Relaxed structures: Ba2ScAsO6

In Ba2ScAsO6, one As atom in 4 was replaced by P, Ge or Sn. All runs used one cell of 40 atoms, in which the atoms and the lattice relaxed.

Ba2ScAsO6 (Fm-3m), relaxed in PBEsol:
{"group": "Fm-3m", "cell": {"a": 7.967}, "sites": [["As", "4b", 0, 0, 0.5], ["Ba", "8c", 0.25, 0.25, 0.25], ["O", "24e", 0, 0, 0.2648], ["Sc", "4a", 0, 0, 0]]}

Ba2ScAsO6 (Fm-3m), relaxed in r2SCAN+rVV10:
{"group": "Fm-3m", "cell": {"a": 7.98}, "sites": [["As", "4b", 0, 0, 0.5], ["Ba", "8c", 0.25, 0.25, 0.25], ["O", "24e", 0, 0, 0.2659], ["Sc", "4a", 0, 0, 0]]}

P substituting for As in Ba2ScAsO6 (Fm-3m), 1 in 4, relaxed in r2SCAN:
{"group": "Pm-3m", "cell": {"a": 7.967}, "sites": [["As", "3d", 0, 0, 0.5], ["Ba", "8g", 0.2518, 0.2518, 0.2518], ["O", "6e", 0, 0, 0.2668], ["O", "6f", 0.2772, 0.5, 0.5], ["O", "12h", 0, 0.2351, 0.5], ["P", "1b", 0.5, 0.5, 0.5], ["Sc", "1a", 0, 0, 0], ["Sc", "3c", 0, 0.5, 0.5]]}

P substituting for As in Ba2ScAsO6 (Fm-3m), 1 in 4, relaxed in PBEsol:
{"group": "Pm-3m", "cell": {"a": 7.927}, "sites": [["As", "3d", 0, 0, 0.5], ["Ba", "8g", 0.2519, 0.2519, 0.2519], ["O", "6e", 0, 0, 0.2654], ["O", "6f", 0.2762, 0.5, 0.5], ["O", "12h", 0, 0.2364, 0.5], ["P", "1b", 0.5, 0.5, 0.5], ["Sc", "1a", 0, 0, 0], ["Sc", "3c", 0, 0.5, 0.5]]}

P substituting for As in Ba2ScAsO6 (Fm-3m), 1 in 4, relaxed in r2SCAN+rVV10:
{"group": "Pm-3m", "cell": {"a": 7.942}, "sites": [["As", "3d", 0, 0, 0.5], ["Ba", "8g", 0.2517, 0.2517, 0.2517], ["O", "6e", 0, 0, 0.2665], ["O", "6f", 0.2768, 0.5, 0.5], ["O", "12h", 0, 0.2352, 0.5], ["P", "1b", 0.5, 0.5, 0.5], ["Sc", "1a", 0, 0, 0], ["Sc", "3c", 0, 0.5, 0.5]]}

Ge substituting for As in Ba2ScAsO6 (Fm-3m), 1 in 4, spin-polarized, relaxed in r2SCAN:
{"group": "Pm-3m", "cell": {"a": 8.025}, "sites": [["As", "3d", 0, 0, 0.5], ["Ba", "8g", 0.2514, 0.2514, 0.2514], ["Ge", "1b", 0.5, 0.5, 0.5], ["O", "6e", 0, 0, 0.2661], ["O", "6f", 0.2593, 0.5, 0.5], ["O", "12h", 0, 0.2322, 0.5], ["Sc", "1a", 0, 0, 0], ["Sc", "3c", 0, 0.5, 0.5]]}

Ge substituting for As in Ba2ScAsO6 (Fm-3m), 1 in 4, spin-polarized, relaxed in PBEsol:
{"group": "Pm-3m", "cell": {"a": 7.985}, "sites": [["As", "3d", 0, 0, 0.5], ["Ba", "8g", 0.2515, 0.2515, 0.2515], ["Ge", "1b", 0.5, 0.5, 0.5], ["O", "6e", 0, 0, 0.2649], ["O", "6f", 0.2583, 0.5, 0.5], ["O", "12h", 0, 0.2336, 0.5], ["Sc", "1a", 0, 0, 0], ["Sc", "3c", 0, 0.5, 0.5]]}

Ge substituting for As in Ba2ScAsO6 (Fm-3m), 1 in 4, spin-polarized, relaxed in r2SCAN+rVV10:
{"group": "Pm-3m", "cell": {"a": 7.999}, "sites": [["As", "3d", 0, 0, 0.5], ["Ba", "8g", 0.2514, 0.2514, 0.2514], ["Ge", "1b", 0.5, 0.5, 0.5], ["O", "6e", 0, 0, 0.2659], ["O", "6f", 0.2593, 0.5, 0.5], ["O", "12h", 0, 0.2325, 0.5], ["Sc", "1a", 0, 0, 0], ["Sc", "3c", 0, 0.5, 0.5]]}

Sn substituting for As in Ba2ScAsO6 (Fm-3m), 1 in 4, spin-polarized, relaxed in r2SCAN:
{"group": "Pm-3m", "cell": {"a": 8.094}, "sites": [["As", "3d", 0, 0, 0.5], ["Ba", "8g", 0.2491, 0.2491, 0.2491], ["O", "6e", 0, 0, 0.2652], ["O", "6f", 0.2474, 0.5, 0.5], ["O", "12h", 0, 0.23, 0.5], ["Sc", "1a", 0, 0, 0], ["Sc", "3c", 0, 0.5, 0.5], ["Sn", "1b", 0.5, 0.5, 0.5]]}

Sn substituting for As in Ba2ScAsO6 (Fm-3m), 1 in 4, spin-polarized, relaxed in PBEsol:
{"group": "Pm-3m", "cell": {"a": 8.054}, "sites": [["As", "3d", 0, 0, 0.5], ["Ba", "8g", 0.2493, 0.2493, 0.2493], ["O", "6e", 0, 0, 0.264], ["O", "6f", 0.2468, 0.5, 0.5], ["O", "12h", 0, 0.2316, 0.5], ["Sc", "1a", 0, 0, 0], ["Sc", "3c", 0, 0.5, 0.5], ["Sn", "1b", 0.5, 0.5, 0.5]]}

Sn substituting for As in Ba2ScAsO6 (Fm-3m), 1 in 4, spin-polarized, relaxed in r2SCAN+rVV10:
{"group": "Pm-3m", "cell": {"a": 8.067}, "sites": [["As", "3d", 0, 0, 0.5], ["Ba", "8g", 0.2492, 0.2492, 0.2492], ["O", "6e", 0, 0, 0.2651], ["O", "6f", 0.2475, 0.5, 0.5], ["O", "12h", 0, 0.2303, 0.5], ["Sc", "1a", 0, 0, 0], ["Sc", "3c", 0, 0.5, 0.5], ["Sn", "1b", 0.5, 0.5, 0.5]]}
